Crystal record: AuAlS2 (I-42d)

This crystal was built from AgAlS2 (I-42d) by replacing Ag by Au.

HSE06: hybrid DFT (our DFT code), gave the structure
r2SCAN: meta-GGA DFT (our DFT code), relaxed for itself
PBEsol+D3(BJ)+SOC: plane-wave DFT (GPAW), at the HSE06 geometry
PET-MAD-S 1.6: machine-learned potential, relaxed for itself

Computing times, on virtual CPUs of a shared AMD EPYC server
Method | k-points | One run
HSE06 (our DFT code) | 6×6×6 | 61 s on 4 CPUs
r2SCAN (our DFT code) | 6×6×6 | 44 s on 1 CPU
PBEsol+D3(BJ)+SOC (GPAW) | 6×6×6 | not given
r2SCAN+D3(BJ) (GPAW) | 6×6×6 | not given
DD-r2SCANH (VASP) | 4×4×4 | not given
PET-MAD-S 1.6 | n/a | under 1 s on 1 CPU
One run is the wall time to compute the 8-atom cell from scratch, at fixed geometry with those k-points, plus any analysis of its bands, orbitals and charges, which differs between methods. One run of DD-r2SCANH (VASP) leaves out the run for its permittivity.

A machine-learned potential finds that this structure, once disturbed, distorts and gains at least 59 meV per atom. The formation energy's elemental references include the S8 molecule.

The crystal is tetragonal (I-42d). Its primitive cell in POSCAR format:
AuAlS2
1.0
-2.8109 2.8109 5.291
2.8109 -2.8109 5.291
2.8109 2.8109 -5.291
Al S Au
2 4 2
Direct
0.25 0.75 0.5
0.5 0.5 0
0.5856 0.625 0.4606
0.375 0.8356 0.9606
0.1644 0.125 0.5394
0.875 0.4144 0.0394
0.75 0.25 0.5
0 0 0

Al has 4 S at 2.26 Å; Au has 4 S at 2.52 Å.

Property | Method and value
Band gap (eV) | HSE06 gives 1.90, r2SCAN gives 1.27, PBEsol+D3(BJ)+SOC gives 0.61
Formation energy (eV/atom) | HSE06 gives −0.712, r2SCAN gives −0.733, PET-MAD-S 1.6 gives −0.726
Volume per atom (Å³) | HSE06 gives 20.90, r2SCAN gives 20.83, PET-MAD-S 1.6 gives 20.88
Harmonic-mean electron mass (m_e) | r2SCAN gives 0.195
Harmonic-mean hole mass (m_e) | r2SCAN gives 0.77

In HSE06 the gap is direct. PBEsol in our DFT code disagrees on the harmonic-mean hole mass, giving 0.43 m_e. N12 in the program VASP disagrees on the formation energy, giving −0.480 eV/atom.

At 0 K, HSE06 finds it unstable, with imaginary vibration at the zone centre (down to 37i cm⁻¹).